Relaxed structures: SnSi3O8

Hydrostatic pressure was applied to SnSi3O8. The atoms and the lattice relaxed at each pressure.

SnSi3O8 (C2), at 3 GPa, relaxed in PBEsol (VASP):
{"group": "C2", "cell": {"a": 6.778, "b": 6.718, "c": 6.889, "beta": 90.23}, "sites": [["O", "4c", 0.017, 0.6919, 0.7502], ["O", "4c", 0.0383, 0.297, 0.807], ["O", "4c", 0.189, 0.0244, 0.0481], ["O", "4c", 0.228, 0.9933, 0.4441], ["Si", "2a", 0, 0.1631, 0], ["Si", "4c", 0.1628, 0.4998, 0.7676], ["Sn", "2b", 0, 0.8242, 0.5]]}

SnSi3O8 (C2), at 6 GPa, relaxed in PBEsol (VASP):
{"group": "C2", "cell": {"a": 6.552, "b": 6.475, "c": 6.777, "beta": 90.71}, "sites": [["O", "4c", 0.0044, 0.7028, 0.7584], ["O", "4c", 0.0223, 0.2874, 0.799], ["O", "4c", 0.2011, 0.0124, 0.0375], ["O", "4c", 0.2394, 0.0054, 0.4468], ["Si", "2a", 0, 0.1517, 0], ["Si", "4c", 0.1503, 0.4998, 0.7693], ["Sn", "2b", 0, 0.8326, 0.5]]}

SnSi3O8 (C2), at 9 GPa, relaxed in PBEsol (VASP):
{"group": "C2", "cell": {"a": 6.408, "b": 6.245, "c": 6.752, "beta": 91.08}, "sites": [["O", "4c", 0.003, 0.7131, 0.2371], ["O", "4c", 0.013, 0.2781, 0.7941], ["O", "4c", 0.2111, 0.005, 0.0312], ["O", "4c", 0.2495, 0.0132, 0.4484], ["Si", "2a", 0, 0.1422, 0], ["Si", "4c", 0.1422, 0.4999, 0.7701], ["Sn", "2b", 0, 0.8391, 0.5]]}
